Relaxed structures: CdHg5Te6

In CdHg5Te6, one Hg atom in 10 (site 2 of 5) was replaced by Al, Ag or Bi. All runs used one cell of 24 atoms, in which the atoms and the lattice relaxed.

CdHg5Te6 (P1), relaxed in PBEsol (VASP):
24
Lattice="4.4882 -7.8221 -0.0639 -9.0211 -0.026 0.0812 2.3578 3.8938 -10.2" pbc="T T T"
Cd -0.843 -1.651 -10.171
Cd 3.667 -1.638 -10.211
Te 4.398 -3.931 -8.558
Te -0.113 -3.944 -8.517
Te -2.34 0.003 -8.495
Te 2.17 0.016 -8.536
Hg -3.043 -2.449 -6.809
Hg 1.468 -2.436 -6.849
Hg -5.22 1.281 -6.69
Hg -0.709 1.294 -6.731
Te -3.233 -5.691 -5.07
Te 1.278 -5.679 -5.11
Te -5.503 -1.811 -5.058
Te -0.992 -1.798 -5.099
Hg -5.088 -3.932 -3.362
Hg -0.578 -3.919 -3.403
Hg -7.387 -0.024 -3.35
Hg -2.877 -0.011 -3.391
Te -1.038 -5.998 -1.679
Te 3.473 -5.985 -1.72
Te -3.264 -2.108 -1.673
Te 1.246 -2.095 -1.714
Hg -5.308 -1.402 0.03
Hg -0.798 -1.389 -0.011

Al substituting for Hg (site 2 of 5) in CdHg5Te6 (P1), 1 in 10, relaxed in PBEsol (VASP):
24
Lattice="4.5019 -7.5856 -0.0208 -8.9975 0.0073 0.0824 2.335 3.8153 -10.3601" pbc="T T T"
Cd 3.659 -1.398 -10.355
Hg 1.695 2.564 -10.132
Te -0.162 -3.745 -8.675
Te 4.252 -3.739 -8.705
Te -2.369 0.049 -8.637
Te 2.045 0.007 -8.533
Hg -5.033 1.204 -6.951
Hg -3.009 -2.372 -6.91
Hg 1.492 -2.488 -6.818
Hg -0.82 1.345 -6.73
Te 1.241 -5.404 -5.16
Te -0.949 -1.623 -5.181
Te -3.224 -5.285 -5.046
Te -5.474 -1.794 -4.947
Hg -2.862 -0.035 -3.473
Al -4.684 -3.765 -3.359
Hg -0.659 -3.776 -3.427
Hg -7.416 0.022 -3.439
Te 3.43 -5.681 -1.829
Te -0.951 -5.917 -1.688
Te -3.252 -2.198 -1.699
Te 1.135 -2.04 -1.718
Cd -3.144 -5.278 -0.064
Hg -5.364 -1.389 -0.047

Ag substituting for Hg (site 2 of 5) in CdHg5Te6 (P1), 1 in 10, relaxed in PBEsol (VASP):
24
Lattice="4.4396 -7.7742 0.0058 -8.9436 -0.0386 0.0643 2.3223 3.9546 -10.2005" pbc="T T T"
Cd -0.876 -1.643 -10.129
Cd 3.654 -1.536 -10.145
Te 4.325 -3.864 -8.509
Te -2.367 0.058 -8.497
Te 2.1 0.101 -8.498
Te -0.163 -3.876 -8.437
Hg 1.49 -2.373 -6.834
Hg -3.087 -2.319 -6.773
Hg -0.721 1.35 -6.745
Hg -5.232 1.277 -6.59
Te -0.989 -1.755 -5.075
Te 1.266 -5.592 -5.028
Te -5.446 -1.807 -5.011
Te -3.302 -5.59 -4.934
Hg -0.611 -3.871 -3.367
Hg -7.324 -0.013 -3.363
Ag -4.995 -3.865 -3.328
Hg -2.768 0.048 -3.347
Te 3.446 -5.874 -1.707
Te -3.295 -2.121 -1.744
Te 1.279 -2.116 -1.745
Te -1.022 -5.957 -1.636
Hg -0.803 -1.403 -0.083
Hg -5.246 -1.371 0.031

Bi substituting for Hg (site 2 of 5) in CdHg5Te6 (P1), 1 in 10, relaxed in PBEsol (VASP):
24
Lattice="4.4571 -7.6611 0.0414 -8.8933 0.0113 0.0971 2.3165 3.9295 -10.5121" pbc="T T T"
Hg 1.535 2.581 -10.483
Cd 3.707 -1.464 -10.397
Hg -2.876 2.551 -10.397
Cd -0.618 -1.372 -10.315
Te 1.986 0.143 -8.884
Te -0.161 -3.757 -8.668
Te 4.217 -3.782 -8.65
Te -2.387 0.091 -8.728
Hg -2.884 -2.396 -6.966
Hg 1.538 -2.351 -7.012
Hg -5.25 1.374 -6.863
Hg -0.728 1.372 -6.934
Te -5.335 -1.388 -5.321
Te -0.916 -1.629 -5.184
Te 1.331 -5.36 -5.13
Te -3.212 -5.417 -4.999
Hg -2.721 0.094 -3.522
Hg -0.667 -3.764 -3.44
Bi 3.596 -3.804 -3.447
Hg -7.187 0.018 -3.417
Te 1.316 -2.116 -1.776
Te -3.254 -2.046 -1.777
Te -0.934 -5.865 -1.673
Te 3.559 -6.159 -1.48
